Relaxed structures: ZrNi4Ga

In ZrNi4Ga, a fraction x of the Ni atoms was replaced by Cu. Every composition used one cell of 6 atoms with 4 of these sites, and the atoms and the lattice relaxed.

ZrNi4Ga (F-43m), relaxed in SOGGA (VASP):
{"group": "F-43m", "cell": {"a": 6.687}, "sites": [["Ga", "4c", 0.25, 0.25, 0.25], ["Ni", "16e", 0.1245, 0.1245, 0.6245], ["Zr", "4a", 0, 0, 0]]}

ZrNi4Ga (F-43m), relaxed in r2SCAN+rVV10 (our DFT code):
{"group": "F-43m", "cell": {"a": 6.709}, "sites": [["Ga", "4c", 0.25, 0.25, 0.25], ["Ni", "16e", 0.1244, 0.1244, 0.6244], ["Zr", "4a", 0, 0, 0]]}

ZrCuNi3Ga (R3m), relaxed in PBEsol (our DFT code):
{"group": "R3m", "cell": {"a": 4.808, "c": 11.505}, "sites": [["Cu", "3a", 0, 0, 0.3769], ["Ga", "3a", 0, 0, 0.7469], ["Ni", "9b", 0.1671, 0.3343, 0.21], ["Zr", "3a", 0, 0, 0.9962]]}

ZrCuNi3Ga (R3m), relaxed in r2SCAN+rVV10 (our DFT code):
{"group": "R3m", "cell": {"a": 4.811, "c": 11.516}, "sites": [["Cu", "3a", 0, 0, 0.6232], ["Ga", "3a", 0, 0, 0.2528], ["Ni", "9b", 0.0013, 0.5007, 0.1234], ["Zr", "3a", 0, 0, 0.0037]]}

ZrCuNi3Ga (R3m), relaxed in HSE06 (our DFT code):
{"group": "R3m", "cell": {"a": 4.846, "c": 11.547}, "sites": [["Cu", "3a", 0, 0, 0.3791], ["Ga", "3a", 0, 0, 0.744], ["Ni", "9b", 0.0001, 0.5, 0.8781], ["Zr", "3a", 0, 0, 0.9927]]}

ZrCu2Ni2Ga (Imm2), relaxed in PBEsol (our DFT code):
{"group": "Imm2", "cell": {"a": 4.738, "b": 4.88, "c": 6.755}, "sites": [["Cu", "4c", 0.2498, 0.5, 0.1231], ["Ga", "2b", 0, 0.5, 0.7522], ["Ni", "4d", 0, 0.2488, 0.3734], ["Zr", "2a", 0, 0, 0.0047]]}

ZrCu2Ni2Ga (Imm2), relaxed in SOGGA (VASP):
{"group": "Imm2", "cell": {"a": 4.728, "b": 4.865, "c": 6.739}, "sites": [["Cu", "4c", 0.2499, 0.5, 0.8767], ["Ga", "2b", 0, 0.5, 0.2481], ["Ni", "4d", 0, 0.2488, 0.6264], ["Zr", "2a", 0, 0, 0.9956]]}

ZrCu2Ni2Ga (Imm2), relaxed in r2SCAN+rVV10 (our DFT code):
{"group": "Imm2", "cell": {"a": 4.737, "b": 4.886, "c": 6.768}, "sites": [["Cu", "4c", 0.25, 0.5, 0.123], ["Ga", "2b", 0, 0.5, 0.7525], ["Ni", "4d", 0, 0.2485, 0.3734], ["Zr", "2a", 0, 0, 0.0047]]}

ZrCu2Ni2Ga (Imm2), relaxed in HSE06 (our DFT code):
{"group": "Imm2", "cell": {"a": 4.727, "b": 4.941, "c": 6.864}, "sites": [["Cu", "4c", 0.2495, 0, 0.3784], ["Ga", "2b", 0, 0.5, 0.2447], ["Ni", "4d", 0, 0.2486, 0.6287], ["Zr", "2a", 0, 0, 0.991]]}

ZrCu3NiGa (R3m), relaxed in PBEsol (our DFT code):
{"group": "R3m", "cell": {"a": 4.791, "c": 11.986}, "sites": [["Cu", "9b", 0.1669, 0.3338, 0.2075], ["Ga", "3a", 0, 0, 0.7515], ["Ni", "3a", 0, 0, 0.3744], ["Zr", "3a", 0, 0, 0.0015]]}

ZrCu3NiGa (R3m), relaxed in r2SCAN+rVV10 (our DFT code):
{"group": "R3m", "cell": {"a": 4.795, "c": 12.006}, "sites": [["Cu", "9b", 0.167, 0.3339, 0.2074], ["Ga", "3a", 0, 0, 0.7518], ["Ni", "3a", 0, 0, 0.3744], ["Zr", "3a", 0, 0, 0.0015]]}

ZrCu3NiGa (R3m), relaxed in HSE06 (our DFT code):
{"group": "R3m", "cell": {"a": 4.828, "c": 12.16}, "sites": [["Cu", "9b", 0.167, 0.334, 0.2072], ["Ga", "3a", 0, 0, 0.7523], ["Ni", "3a", 0, 0, 0.3738], ["Zr", "3a", 0, 0, 0.0021]]}

ZrCu4Ga (F-43m), relaxed in SOGGA (VASP):
{"group": "F-43m", "cell": {"a": 6.858}, "sites": [["Cu", "16e", 0.125, 0.125, 0.625], ["Ga", "4c", 0.25, 0.25, 0.25], ["Zr", "4a", 0, 0, 0]]}

ZrCu4Ga (F-43m), relaxed in r2SCAN+rVV10 (our DFT code):
{"group": "F-43m", "cell": {"a": 6.883}, "sites": [["Cu", "16e", 0.1249, 0.1249, 0.6249], ["Ga", "4c", 0.25, 0.25, 0.25], ["Zr", "4a", 0, 0, 0]]}
